Relaxed structures: Ag3Te

Films of Ag3Te were cut with (0001), (10-10), (11-20) or (10-11) faces. Each has the bulk's composition, and bare surfaces. The in-plane lattice was held at the bulk's, and all atoms relaxed.

The (10-10) surface of Ag3Te (P63/mmc), 10.7 Å film, relaxed in r2SCAN:
16
Lattice="4.6503 0 0 0 6.4317 0 0 0 21.8904" pbc="T T F"
Te 1.163 0 6.343
Ag 1.163 3.216 6.972
Ag 3.488 1.639 7.093
Ag 3.488 4.792 7.093
Ag 1.163 1.44 9.119
Ag 1.163 4.992 9.119
Ag 3.488 3.216 9.405
Te 3.488 0 10.34
Te 1.163 3.216 11.551
Ag 1.163 0 12.486
Ag 3.488 1.776 12.772
Ag 3.488 4.656 12.772
Ag 1.163 1.576 14.797
Ag 1.163 4.855 14.797
Ag 3.488 0 14.918
Te 3.488 3.216 15.547

The (10-10) surface of Ag3Te (P63/mmc), 10.7 Å film, relaxed in PBEsol:
16
Lattice="4.7487 0 0 0 6.1594 0 0 0 21.8904" pbc="T T F"
Te 1.187 0 6.554
Ag 1.187 3.08 6.899
Ag 3.561 1.606 7.302
Ag 3.561 4.554 7.302
Ag 1.187 1.473 9.16
Ag 1.187 4.686 9.16
Ag 3.561 3.08 9.714
Te 3.561 0 10.261
Te 1.187 3.08 11.63
Ag 1.187 0 12.177
Ag 3.561 1.606 12.731
Ag 3.561 4.553 12.731
Ag 1.187 1.474 14.589
Ag 1.187 4.685 14.589
Ag 3.561 0 14.992
Te 3.561 3.08 15.336

The (11-20) surface of Ag3Te (P63/mmc), 9.2 Å film, relaxed in r2SCAN:
24
Lattice="4.6503 0 0 0 11.1401 0 0 0 22.031" pbc="T T F"
Ag 3.488 4.809 6.773
Ag 1.163 6.331 6.773
Te 3.488 1.925 7.662
Te 1.163 9.215 7.662
Ag 1.163 3.708 7.936
Ag 3.488 7.432 7.936
Ag 1.163 0.945 9.184
Ag 3.488 10.195 9.184
Ag 3.488 4.686 9.534
Ag 1.163 6.454 9.534
Ag 3.488 1.189 11.015
Te 1.163 3.603 11.015
Te 3.488 7.537 11.015
Ag 1.163 9.951 11.015
Ag 3.488 4.686 12.497
Ag 1.163 6.454 12.497
Ag 1.163 0.945 12.847
Ag 3.488 10.195 12.847
Ag 1.163 3.708 14.095
Ag 3.488 7.432 14.095
Te 3.488 1.925 14.369
Te 1.163 9.215 14.369
Ag 3.488 4.809 15.258
Ag 1.163 6.331 15.258

The (11-20) surface of Ag3Te (P63/mmc), 9.2 Å film, relaxed in PBEsol:
24
Lattice="4.7487 0 0 0 10.6684 0 0 0 22.031" pbc="T T F"
Ag 3.561 4.607 6.807
Ag 1.187 6.062 6.807
Te 3.561 1.82 7.917
Ag 1.187 3.51 7.95
Ag 3.561 7.158 7.95
Te 1.187 8.849 7.917
Ag 1.187 0.847 9.49
Ag 3.561 4.442 9.535
Ag 1.187 6.226 9.535
Ag 3.561 9.821 9.49
Ag 3.561 1.566 11.015
Te 1.187 3.575 11.015
Te 3.561 7.093 11.015
Ag 1.187 9.102 11.015
Ag 1.187 0.847 12.541
Ag 3.561 4.442 12.496
Ag 1.187 6.226 12.496
Ag 3.561 9.821 12.541
Te 3.561 1.82 14.114
Ag 1.187 3.51 14.081
Ag 3.561 7.158 14.081
Te 1.187 8.849 14.114
Ag 3.561 4.607 15.224
Ag 1.187 6.062 15.224

The (10-11) surface of Ag3Te (P63/mmc), 10.6 Å film, relaxed in r2SCAN:
24
Lattice="6.4317 0 0 -3.2159 7.2524 0 0 0 22.9695" pbc="T T F"
Te 3.216 1.031 7.026
Te 3.216 5.229 7.441
Ag 0 0.778 7.453
Ag 0 5.588 7.735
Ag 1.42 3.133 8.088
Ag 5.012 3.133 8.088
Ag 1.806 0.7 9.566
Ag 4.626 0.7 9.566
Ag -1.439 5.156 10.11
Ag 1.439 5.156 10.11
Ag 0 2.805 10.718
Te 3.216 2.628 11.369
Te 3.216 6.991 11.601
Ag 0 6.815 12.251
Ag -1.439 4.463 12.859
Ag 1.439 4.463 12.859
Ag 1.41 1.667 13.404
Ag 5.022 1.667 13.404
Ag -1.42 6.486 14.881
Ag 1.42 6.486 14.881
Ag 0 4.031 15.234
Ag 3.216 1.589 15.517
Te 3.216 4.39 15.529
Te 0 1.336 15.944

The (10-11) surface of Ag3Te (P63/mmc), 10.6 Å film, relaxed in PBEsol:
24
Lattice="6.1594 0 0 -3.0797 7.1417 0 0 0 22.9695" pbc="T T F"
Te 3.08 1.041 6.98
Ag 0 0.827 7.337
Te 3.08 5.218 7.454
Ag 0 5.547 7.803
Ag 1.408 3.085 8.142
Ag 4.752 3.085 8.142
Ag 1.669 0.644 9.543
Ag 4.491 0.644 9.543
Ag -1.446 5.047 10.124
Ag 1.446 5.047 10.124
Ag 0 2.733 10.818
Te 3.08 2.584 11.257
Te 3.08 6.889 11.712
Ag 0 6.739 12.152
Ag -1.446 4.426 12.845
Ag 1.446 4.426 12.845
Ag 1.411 1.687 13.426
Ag 4.749 1.687 13.426
Ag -1.408 6.387 14.827
Ag 1.408 6.387 14.827
Ag 0 3.926 15.167
Te 3.08 4.255 15.515
Ag 3.08 1.504 15.633
Te 0 1.289 15.989
